Computed properties of InAl4N2P3 (I-4m2)

This crystal was derived from GaAl4N2P3 (I-4m2; itself made from AlP by substitution) by replacing Ga by In.

r2SCAN: meta-GGA DFT (VASP), gave the structure
PBEsol: plane-wave DFT (VASP), relaxed for itself
MACE-MPA-0: machine-learned potential, relaxed for itself
TASK: meta-GGA DFT (VASP), at the r2SCAN geometry

Computing times, on virtual CPUs of a shared Intel Xeon server
Method | k-points | One run
r2SCAN (VASP) | 8×8×8 | 5.1 min on 1 CPU
PBEsol (VASP) | 8×8×8 | 2.3 min on 1 CPU
r2SCAN+D4 (VASP) | 8×8×8 | 4.1 min on 2 CPUs
TASK (VASP) | 8×8×8 | 22 min on 1 CPU
HSE06 (VASP) | 10×10×10 | 85 min on 16 CPUs
MACE-MPA-0 | n/a | under 1 s on 1 CPU
One run is the wall time to compute the 10-atom cell from scratch, at fixed geometry with those k-points, plus any analysis of its bands, orbitals and charges, which differs between methods. HSE06 (VASP) takes its exact exchange from every second k-point along each axis.

The formation energy's elemental references include orthorhombic P. Optical values are for the mean permittivity over polarisations, from direct transitions, broadened by 0.1 eV or more, and lack excitons, local fields and phonons. They have a k-mesh of their own, which can leave them a few per cent off. The onset of absorption is not the band gap. In tests on known crystals, it was typically 23% too low in PBEsol and 8% too low in r2SCAN. They have a k-mesh of their own (12×12×12), which can leave them a few per cent off. In tests on transparent crystals, the index at 589 nm was typically 11% too high in PBEsol and 6% too high in r2SCAN. TASK is a meta-GGA for band gaps, whose exchange depends strongly on the kinetic energy density, with LDA correlation.

The crystal is tetragonal (I-4m2). Its primitive cell in POSCAR format:
InAl4N2P3
1.0
0 -3.6305 0
0 0 3.6305
-12.5461 -1.8153 -1.8153
N Al P In
2 4 3 1
Direct
0.6579 0.8421 0.6842
0.8421 0.6579 0.3158
0.8771 0.1229 0.2457
0.1229 0.8771 0.7543
0.6931 0.3069 0.6137
0.3069 0.6931 0.3863
0.4335 0.0665 0.1329
0.0665 0.4335 0.8671
0.25 0.25 0.5
0.5 0.5 0

Property | r2SCAN | PBEsol | MACE-MPA-0 | TASK
Band gap (eV) | 0.00 | 0.00 | n/a | 0.37
Formation energy (eV/atom) | −0.703 | −0.574 | −0.627 | n/a
Volume per atom (Å³) | 16.54 | 16.47 | 16.74 | n/a
Onset of strong absorption (10 per μm), in eV | n/a | n/a | n/a | 3.71
Reflectance at 589 nm (%) | 24.6 | 28.7 | n/a | 21.5
Refractive index at 589 nm | 2.96 | 3.27 | n/a | 2.72

It has no band gap in r2SCAN, and the states at the Fermi level are mainly P p.

At 0 K, MACE-MPA-0 finds no imaginary vibration in a supercell of 40 atoms.